Relaxed structures: Ba2TlNbO6

In Ba2TlNbO6, every Nb atom was replaced by V or Sb. Each began in the structure of Ba2TlNbO6, and the atoms and the lattice relaxed within its symmetry.

Ba2TlNbO6 (I4/m), relaxed in rVV10 (VASP):
{"group": "I4/m", "cell": {"a": 6.001, "c": 8.655}, "sites": [["Ba", "4d", 0, 0.5, 0.25], ["Nb", "2b", 0, 0, 0.5], ["O", "4e", 0, 0, 0.2654], ["O", "8h", 0.1901, 0.7205, 0.5], ["Tl", "2a", 0, 0, 0]]}

Ba2TlNbO6 (I4/m), relaxed in r2SCAN0+SOC (our DFT code):
{"group": "I4/m", "cell": {"a": 5.902, "c": 8.39}, "sites": [["Ba", "4d", 0, 0.5, 0.25], ["Nb", "2b", 0, 0, 0.5], ["O", "4e", 0, 0, 0.2648], ["O", "8h", 0.2134, 0.7427, 0.5], ["Tl", "2a", 0, 0, 0]]}

Ba2TlNbO6 (I4/m), relaxed in LDA (SIESTA):
{"group": "I4/m", "cell": {"a": 5.864, "c": 8.43}, "sites": [["Ba", "4d", 0, 0.5, 0.25], ["Nb", "2b", 0, 0, 0.5], ["O", "4e", 0, 0, 0.2656], ["O", "8h", 0.1942, 0.7251, 0.5], ["Tl", "2a", 0, 0, 0]]}

Ba2TlVO6 (I4/m), unstable to distortion according to a learned potential, relaxed in rVV10 (VASP):
{"group": "I4/m", "cell": {"a": 5.88, "c": 8.41}, "sites": [["Ba", "4d", 0, 0.5, 0.25], ["O", "4e", 0, 0, 0.2721], ["O", "8h", 0.1988, 0.7425, 0.5], ["Tl", "2a", 0, 0, 0], ["V", "2b", 0, 0, 0.5]]}

Ba2TlSbO6 (I4/m), relaxed in rVV10 (VASP):
{"group": "I4/m", "cell": {"a": 5.98, "c": 8.735}, "sites": [["Ba", "4d", 0, 0.5, 0.25], ["O", "4e", 0, 0, 0.2673], ["O", "8h", 0.1873, 0.7158, 0.5], ["Sb", "2b", 0, 0, 0.5], ["Tl", "2a", 0, 0, 0]]}

Ba2TlSbO6 (I4/m), relaxed in r2SCAN (our DFT code):
{"group": "I4/m", "cell": {"a": 5.92, "c": 8.523}, "sites": [["Ba", "4d", 0, 0.5, 0.25], ["O", "4e", 0, 0, 0.2663], ["O", "8h", 0.2007, 0.7294, 0.5], ["Sb", "2b", 0, 0, 0.5], ["Tl", "2a", 0, 0, 0]]}

Ba2TlSbO6 (I4/m), relaxed in r2SCAN0+SOC (our DFT code):
{"group": "I4/m", "cell": {"a": 5.882, "c": 8.392}, "sites": [["Ba", "4d", 0, 0.5, 0.25], ["O", "4e", 0, 0, 0.2651], ["O", "8h", 0.2105, 0.7392, 0.5], ["Sb", "2b", 0, 0, 0.5], ["Tl", "2a", 0, 0, 0]]}

Ba2TlSbO6 (I4/m), relaxed in LDA (SIESTA):
{"group": "I4/m", "cell": {"a": 5.859, "c": 8.576}, "sites": [["Ba", "4d", 0, 0.5, 0.25], ["O", "4e", 0, 0, 0.2649], ["O", "8h", 0.1874, 0.7116, 0.5], ["Sb", "2b", 0, 0, 0.5], ["Tl", "2a", 0, 0, 0]]}

Ba2TlVO6 (I4/m), held on the lattice of Ba2TlNbO6, relaxed in PBEsol (our DFT code):
{"group": "I4/m", "cell": {"a": 5.896, "c": 8.465}, "sites": [["Ba", "4d", 0, 0.5, 0.25], ["O", "4e", 0, 0, 0.2745], ["O", "8h", 0.2004, 0.7459, 0.5], ["Tl", "2a", 0, 0, 0], ["V", "2b", 0, 0, 0.5]]}

Ba2TlVO6 (I4/m), held on the lattice of Ba2TlNbO6, relaxed in rVV10 (VASP):
{"group": "I4/m", "cell": {"a": 6.001, "c": 8.655}, "sites": [["Ba", "4d", 0, 0.5, 0.25], ["O", "4e", 0, 0, 0.2752], ["O", "8h", 0.1932, 0.7402, 0.5], ["Tl", "2a", 0, 0, 0], ["V", "2b", 0, 0, 0.5]]}
